Crystal record: CaLaAlSn (Amm2)

CaLaAlSn was derived from CaLaGaSi (Amm2) by replacing Si by Sn, then replacing Ga by Al.

Structure relaxed by r2SCAN in a DFT program. Relaxed separately: the hybrid HSE06, PBEsol and the machine-learned potential PET-MAD-S 1.6.

Computing times, on virtual CPUs of a shared AMD EPYC server
Method | k-points | One run
r2SCAN | 8×8×8 | 60 s on 1 CPU
PBEsol | 8×8×8 | 27 s on 1 CPU
r2SCAN+SOC | 8×8×8 | 2 min on 1 CPU
HSE06 | 7×7×7 | 70 s on 4 CPUs
PET-MAD-S 1.6 | n/a | under 1 s on 1 CPU
One run is the wall time to compute the 4-atom cell from scratch, at fixed geometry with those k-points, plus any analysis of its bands, orbitals and charges, which differs between methods.

HSE06 tends to make a metal's bands too wide and its moments too large, so a GGA is often nearer to measurement. The density of states is a broadened average over interpolated bands, and can be 20% or more from the value at the Fermi level itself.

The crystal is orthorhombic (Amm2). Its primitive cell in JSON:
{"lattice_angstrom": [[4.3837, 0.0, 0.0], [0.0, 2.3852, 5.7951], [0.0, -2.3852, 5.7951]], "species": ["Sn", "Ca", "Al", "La"], "fractional": [[0.0, 0.2875, 0.2875], [0.0, 0.9981, 0.9981], [0.5, 0.4379, 0.4379], [0.5, 0.7226, 0.7226]]}

Formation energy (eV/atom): r2SCAN gives −0.635, HSE06 gives −0.633, PBEsol gives −0.557, PET-MAD-S 1.6 gives −0.634
Volume per atom (Å³): r2SCAN gives 30.30, HSE06 gives 30.21, PBEsol gives 29.15, PET-MAD-S 1.6 gives 29.90
Bulk modulus (GPa): r2SCAN gives 49, HSE06 gives 49, PBEsol gives 50, PET-MAD-S 1.6 gives 49
Density of states at E_F (states/eV per atom): r2SCAN gives 0.51, HSE06 gives 0.41, PBEsol gives 0.61
Shear modulus (GPa): r2SCAN gives 30, HSE06 gives 31, PBEsol gives 28, PET-MAD-S 1.6 gives 27
Debye temperature from elasticity (K): r2SCAN gives 274, HSE06 gives 280, PBEsol gives 265, PET-MAD-S 1.6 gives 262

It has no band gap in r2SCAN. It has none in HSE06 either.

At 0 K, PBEsol finds no imaginary vibration at the zone centre.